Crystal record: Pb4ZnS2Te3 (Cm)

Pb4ZnS2Te3 was built from Cd4ZnS2Te3 (R3m; itself made from CdTe by substitution) by replacing Cd by Pb.

Method
PBE: plane-wave DFT (VASP), gave the structure
PET-OMat-S: machine-learned potential, relaxed for itself
SCAN: meta-GGA DFT (VASP), at the PBE geometry

Computing times, on virtual CPUs of a shared server
Method | k-points | One run
PBE (VASP) | 6×6×6 | 2.7 min on 4 CPUs
SCAN (VASP) | 6×6×6 | 15 min on 8 CPUs
PET-OMat-S | n/a | under 1 s on 1 CPU
One run is the wall time to compute the 10-atom cell from scratch, at fixed geometry with those k-points, plus any analysis of its bands, orbitals and charges, which differs between methods.

An atom moved by 1.9 Å as the cell relaxed, so its bonds may not be those that it was built with. The cell's proportions changed by 109% as it relaxed. A machine-learned potential finds that this structure, once disturbed, distorts and gains at least 22 meV per atom. Spin-orbit coupling is left out of the properties listed below, though the crystal holds Pb and Te. The formation energy's elemental references include the S8 molecule. In PBE, the valence edge lies off the points of symmetry and was only roughly located, which at times puts the hole mass 10% or more off.

Structure
data_Pb4ZnS2Te3
_symmetry_space_group_name_H-M 'Cm'
_symmetry_Int_Tables_number 8
_cell_length_a 7.508
_cell_length_b 4.421
_cell_length_c 19.797
_cell_angle_alpha 90
_cell_angle_beta 94.23
_cell_angle_gamma 90
loop_
_atom_site_label
_atom_site_fract_x
_atom_site_fract_y
_atom_site_fract_z
S1 0.4133 0 0.6665
S2 0.26 0 0.4668
Zn1 0.1473 0 0.9984
Pb1 0.7718 0 0.7756
Pb2 0.0719 0 0.5975
Pb3 0.9105 0 0.3968
Pb4 0.8527 0 0.1746
Te1 0.1241 0 0.863
Te2 0.2064 0 0.2647
Te3 0.492 0 0.0462

Properties
Property | Method and value
Band gap (eV) | PBE gives 0.77, SCAN gives 0.89
Formation energy (eV/atom) | PBE gives −0.388, PET-OMat-S gives −0.400
Volume per atom (Å³) | PBE gives 32.77, PET-OMat-S gives 32.81
Harmonic-mean hole mass (m_e) | PBE gives 0.86, SCAN gives 0.83

In PBE the gap is indirect; the valence edge is mainly Te p.

Stability
At 0 K, PET-OMat-S finds a vibration that is very soft or unstable.